Relaxed structures: SnSe2

In SnSe2, every Sn atom was replaced by Ti, Zr or Pt. Each began in the structure of SnSe2, and the atoms and the lattice relaxed within its symmetry.

SnSe2 (R-3m), relaxed in vdW-DF2 (VASP):
{"group": "R-3m", "cell": {"a": 4.033, "c": 19.506}, "sites": [["Se", "6c", 0, 0, 0.2497], ["Sn", "3a", 0, 0, 0]]}

SnSe2 (R-3m), relaxed in LDA (GPAW):
{"group": "R-3m", "cell": {"a": 3.793, "c": 17.92}, "sites": [["Se", "6c", 0, 0, 0.2455], ["Sn", "3a", 0, 0, 0]]}

TiSe2 (R-3m), relaxed in vdW-DF2 (VASP):
{"group": "R-3m", "cell": {"a": 3.673, "c": 19.527}, "sites": [["Se", "6c", 0, 0, 0.254], ["Ti", "3a", 0, 0, 0]]}

ZrSe2 (R-3m), relaxed in vdW-DF2 (VASP):
{"group": "R-3m", "cell": {"a": 3.918, "c": 19.707}, "sites": [["Se", "6c", 0, 0, 0.2527], ["Zr", "3a", 0, 0, 0]]}

ZrSe2 (R-3m), relaxed in LDA (GPAW):
{"group": "R-3m", "cell": {"a": 3.694, "c": 18.457}, "sites": [["Se", "6c", 0, 0, 0.2478], ["Zr", "3a", 0, 0, 0]]}

PtSe2 (R-3m), relaxed in r2SCAN+D3(BJ) (VASP):
{"group": "R-3m", "cell": {"a": 3.693, "c": 17.154}, "sites": [["Pt", "3a", 0, 0, 0], ["Se", "6c", 0, 0, 0.2563]]}

PtSe2 (R-3m), relaxed in rev-vdW-DF2 (VASP):
{"group": "R-3m", "cell": {"a": 3.723, "c": 17.077}, "sites": [["Pt", "3a", 0, 0, 0], ["Se", "6c", 0, 0, 0.2555]]}

PtSe2 (R-3m), relaxed in vdW-DF2 (VASP):
{"group": "R-3m", "cell": {"a": 3.85, "c": 18.105}, "sites": [["Pt", "3a", 0, 0, 0], ["Se", "6c", 0, 0, 0.2572]]}

PtSe2 (R-3m), relaxed in LDA (GPAW):
{"group": "R-3m", "cell": {"a": 3.676, "c": 16.431}, "sites": [["Pt", "3a", 0, 0, 0], ["Se", "6c", 0, 0, 0.2544]]}

ZrSe2 (R-3m), held on the lattice of SnSe2, relaxed in r2SCAN+D3(BJ) (VASP):
{"group": "R-3m", "cell": {"a": 3.824, "c": 18.99}, "sites": [["Se", "6c", 0, 0, 0.2517], ["Zr", "3a", 0, 0, 0]]}

ZrSe2 (R-3m), held on the lattice of SnSe2, relaxed in rev-vdW-DF2 (VASP):
{"group": "R-3m", "cell": {"a": 3.858, "c": 18.821}, "sites": [["Se", "6c", 0, 0, 0.2509], ["Zr", "3a", 0, 0, 0]]}

ZrSe2 (R-3m), held on the lattice of SnSe2, relaxed in vdW-DF2 (VASP):
{"group": "R-3m", "cell": {"a": 4.034, "c": 19.494}, "sites": [["Se", "6c", 0, 0, 0.2543], ["Zr", "3a", 0, 0, 0]]}

ZrSe2 (R-3m), held on the lattice of SnSe2, relaxed in LDA (GPAW):
{"group": "R-3m", "cell": {"a": 3.793, "c": 17.92}, "sites": [["Se", "6c", 0, 0, 0.2482], ["Zr", "3a", 0, 0, 0]]}

ZrSe2 (R-3m), held on the lattice of SnSe2, relaxed in r2SCAN+rVV10 (VASP):
{"group": "R-3m", "cell": {"a": 3.828, "c": 18.995}, "sites": [["Se", "6c", 0, 0, 0.2516], ["Zr", "3a", 0, 0, 0]]}
